Crystal record: Pb2As2O7 (P21/c)

Pb2As2O7 was derived from Sn2P2O7 (P21/c) by replacing Sn by Pb, then replacing P by As.

We optimised the atoms and lattice with plane-wave PBEsol in VASP, keeping the symmetry. We then ran the hybrid PBE0@PBE (GPAW) on the result. For comparison we relaxed it with the machine-learned potential SevenNet-0.

Computing times, on virtual CPUs of a shared server
Method | k-points | One run
PBEsol (VASP) | 5×2×3 | not given
PBE0@PBE (GPAW) | 3×1×2 | 2.4 min on 6 CPUs
SevenNet-0 | n/a | under 1 s on 1 CPU
One run is the wall time to compute the 22-atom cell from scratch, at fixed geometry with those k-points, plus any analysis of its bands, orbitals and charges, which differs between methods.

An atom moved by 0.9 Å as the cell relaxed, so its bonds may not be those that it was built with. The cell's proportions changed by 55% as it relaxed. A machine-learned potential finds that this structure, once disturbed, distorts and gains at least 9 meV per atom. The PBE0@PBE k-mesh misses a band edge, which was reached by a step of 0.26 eV along the PBEsol bands. Spin-orbit coupling is left out of the properties listed below, though the crystal holds Pb. In PBEsol, the conduction edge lies off the points of symmetry and was only roughly located, which at times puts the electron mass 10% or more off.

Monoclinic, P21/c (No. 14), with a = 5.038 Å, b = 11.991 Å, c = 5.854 Å, β = 92.5°
O 4e (0.283, 0.1978, 0.009), 4e (0.263, 0.4437, 0.116), 4e (0.195, 0.8234, 0.258), 2a (0, 0, 0)
As 4e (0.095, 0.3849, 0.331)
Pb 4e (0.571, 0.1475, 0.373)

Band gap (eV): PBEsol gives 2.25, PBE0@PBE gives 4.31
Formation energy (eV/atom): PBEsol gives −1.309, SevenNet-0 gives −1.306
Volume per atom (Å³): PBEsol gives 16.06, SevenNet-0 gives 17.25
Bulk modulus (GPa): SevenNet-0 gives 54
Harmonic-mean electron mass (m_e): PBEsol gives 0.546

In PBEsol the gap is indirect; the valence edge is mainly O p and Pb s; the conduction edge is mainly O p, As s and Pb p.

At 0 K, SevenNet-0 finds it unstable, with imaginary vibration at the zone centre (down to 82i cm⁻¹).